Relaxed structures: Ga6AsSb5

One point defect at a time was put into Ga6AsSb5: Ga vacancy (site 2 of 6); Sb vacancy (site 4 of 5). The perfect cell has 24 atoms. Its lattice was held, and the atoms relaxed.

A neutral Ga vacancy (site 2 of 6) in Ga6AsSb5 (Pm), 24-atom cell, relaxed in PBEsol (VASP):
23
Lattice="7.3912 4.2792 0.0073 -7.3912 4.2792 -0.0073 0.0103 -4.2792 10.4524" pbc="T T T"
Ga -3.644 2.14 0.104
Ga -0.055 4.324 0.144
Ga 7.336 4.235 0.151
Sb 2.593 4.02 0.716
Sb -4.798 4.539 0.708
As -1.222 2.14 0.832
As -1.315 6.419 0.839
Ga -1.247 2.14 3.307
Ga -1.204 6.419 3.301
Ga 2.478 4.237 3.359
Ga -4.913 4.322 3.352
Sb -2.448 -0.001 4.313
Sb -6.115 2.14 4.294
Sb -2.448 4.281 4.313
Sb 1.202 2.14 4.361
Ga -2.532 0.092 6.983
Ga -6.1 2.14 6.983
Ga 1.2 2.14 7.034
Ga -2.532 4.188 6.983
Sb -0.049 -0.024 7.909
Sb 3.718 2.14 7.875
Sb -0.049 4.303 7.909
Sb -3.737 2.14 8.23

A neutral Sb vacancy (site 4 of 5) in Ga6AsSb5 (Pm), 24-atom cell, relaxed in PBEsol (VASP):
23
Lattice="7.3912 4.2792 0.0073 -7.3912 4.2792 -0.0073 0.0103 -4.2792 10.4524" pbc="T T T"
Ga -0.051 0 0.116
Ga 3.632 2.401 0.404
Ga 3.632 6.157 0.404
As -1.267 2.096 0.938
Sb -4.902 4.279 0.919
As -1.267 6.462 0.938
Ga 2.837 4.279 2.563
Ga -1.093 2.156 3.439
Ga -1.093 6.402 3.439
Ga 2.399 0 3.547
Sb -5.963 1.919 4.216
Sb 1.428 2.36 4.224
Sb -2.415 0 4.259
Sb -2.445 4.279 4.304
Ga 4.889 0 6.949
Ga -6.108 2.068 6.924
Ga 1.283 2.211 6.931
Ga -2.592 0 7.003
Sb -0.022 0 7.728
Sb -0.043 4.279 7.903
Sb 3.679 2.078 8.066
Sb -3.712 2.201 8.059
Ga -0.558 0 10.369
